Relaxed structures from a DFT study of InGaZnO4 (R3m) with Nb on 25% of the Ga sites (3.1×10²¹ cm⁻³); crystal with Ga and Zn in separate layers, periodic array of neutral dopants, at the undoped r2SCAN lattice

They can include metastable forms, forms that only their symmetry keeps from distorting, and reference structures, such as a clean host or a free molecule. Many lattices were held, and may come from another functional.

A doped cell (3 Ga, 4 In, 1 Nb, 16 O and 4 Zn atoms, net moment 1.1 μB), relaxed in r2SCAN on the undoped crystal's lattice:
28
Lattice="-3.3106 5.7342 0 6.6213 0 0 0 -3.8228 -8.5883" pbc="T T T"
Zn 4.966 -0.971 -8.572
O 1.655 0.971 -8.155
O 0.016 -1.926 -8.014
O 3.295 -1.926 -8.014
O -1.655 0.954 -8.015
Ga 0.011 -1.879 -6.056
Ga 3.3 -1.879 -6.056
O 4.966 -0.976 -6.09
O 1.655 -0.926 -6.093
Nb 1.655 1.07 -6.079
O -0.059 1.928 -6.071
O 3.369 1.928 -6.071
Ga -1.655 0.906 -6.05
O 4.966 0.958 -4.114
O -0.013 3.808 -4.126
O 3.323 3.808 -4.126
O 1.655 0.959 -4.039
In 4.966 -0.962 -3.05
In 1.655 -0.974 -3.014
In -0.015 1.919 -2.985
In 3.325 1.919 -2.985
O -0.003 -0.01 -2.001
O 3.314 -0.01 -2.001
O 1.655 2.877 -1.986
O -1.655 2.868 -1.938
Zn 0.039 0.015 -0.075
Zn 3.272 0.015 -0.075
Zn 1.655 2.853 -0.048

A doped cell (3 Ga, 4 In, 1 Nb, 16 O and 4 Zn atoms, net moment 1.2 μB), relaxed in r2SCAN on the undoped crystal's lattice:
28
Lattice="-3.3106 5.7342 0 6.6213 0 0 0 -3.8228 -8.5883" pbc="T T T"
Zn -1.655 -0.939 -8.576
O 1.655 0.94 -8.141
O 0.002 -1.915 -8.023
O 3.309 -1.915 -8.023
O -1.655 0.984 -8.016
Ga -0.068 -1.952 -6.054
Ga 3.379 -1.952 -6.054
O 1.655 -1.122 -6.062
O 4.966 -0.937 -6.089
Nb 1.655 0.754 -6.079
Ga -1.655 0.965 -6.061
O 0.026 1.905 -6.087
O 3.285 1.905 -6.087
O 4.966 0.981 -4.131
O -0.005 3.821 -4.114
O 3.315 3.821 -4.114
O 1.655 0.957 -4.05
In 4.966 -0.95 -3.052
In 1.655 -0.976 -2.974
In -0.013 1.919 -3.01
In 3.324 1.919 -3.01
O -0.009 -0.001 -1.993
O 3.319 -0.001 -1.993
O 1.655 2.872 -2.005
O -1.655 2.861 -1.943
Zn 0.012 0.013 -0.052
Zn 3.298 0.013 -0.052
Zn 1.655 2.808 -0.086
